Relaxed structures: ZrNi2In

In ZrNi2In, one Zr atom in 8 was replaced by Ti or Hf. All runs used one cell of 32 atoms, in which the atoms and the lattice relaxed.

ZrNi2In (Fm-3m), relaxed in r2SCAN (VASP):
{"group": "Fm-3m", "cell": {"a": 6.271}, "sites": [["In", "4b", 0, 0, 0.5], ["Ni", "8c", 0.25, 0.25, 0.25], ["Zr", "4a", 0, 0, 0]]}

Ti substituting for Zr in ZrNi2In (Fm-3m), 1 in 8, relaxed in r2SCAN (VASP):
{"group": "Fm-3m", "cell": {"a": 12.495}, "sites": [["In", "8c", 0.25, 0.25, 0.25], ["In", "24e", 0, 0, 0.2493], ["Ni", "32f", 0.1206, 0.1206, 0.1206], ["Ni", "32f", 0.1245, 0.1245, 0.3755], ["Ti", "4a", 0, 0, 0], ["Zr", "4b", 0, 0, 0.5], ["Zr", "24d", 0, 0.25, 0.25]]}

Ti substituting for Zr in ZrNi2In (Fm-3m), 1 in 8, relaxed in PBEsol (VASP):
{"group": "Fm-3m", "cell": {"a": 12.417}, "sites": [["In", "8c", 0.25, 0.25, 0.25], ["In", "24e", 0, 0, 0.2493], ["Ni", "32f", 0.1208, 0.1208, 0.1208], ["Ni", "32f", 0.1246, 0.1246, 0.3754], ["Ti", "4a", 0, 0, 0], ["Zr", "4b", 0, 0, 0.5], ["Zr", "24d", 0, 0.25, 0.25]]}

Hf substituting for Zr in ZrNi2In (Fm-3m), 1 in 8, relaxed in r2SCAN (VASP):
{"group": "Fm-3m", "cell": {"a": 12.531}, "sites": [["Hf", "4a", 0, 0, 0], ["In", "8c", 0.25, 0.25, 0.25], ["In", "24e", 0, 0, 0.2501], ["Ni", "32f", 0.1238, 0.1238, 0.1238], ["Ni", "32f", 0.125, 0.125, 0.375], ["Zr", "4b", 0, 0, 0.5], ["Zr", "24d", 0, 0.25, 0.25]]}

Hf substituting for Zr in ZrNi2In (Fm-3m), 1 in 8, relaxed in PBEsol (VASP):
{"group": "Fm-3m", "cell": {"a": 12.453}, "sites": [["Hf", "4a", 0, 0, 0], ["In", "8c", 0.25, 0.25, 0.25], ["In", "24e", 0, 0, 0.2501], ["Ni", "32f", 0.124, 0.124, 0.124], ["Ni", "32f", 0.125, 0.125, 0.375], ["Zr", "4b", 0, 0, 0.5], ["Zr", "24d", 0, 0.25, 0.25]]}
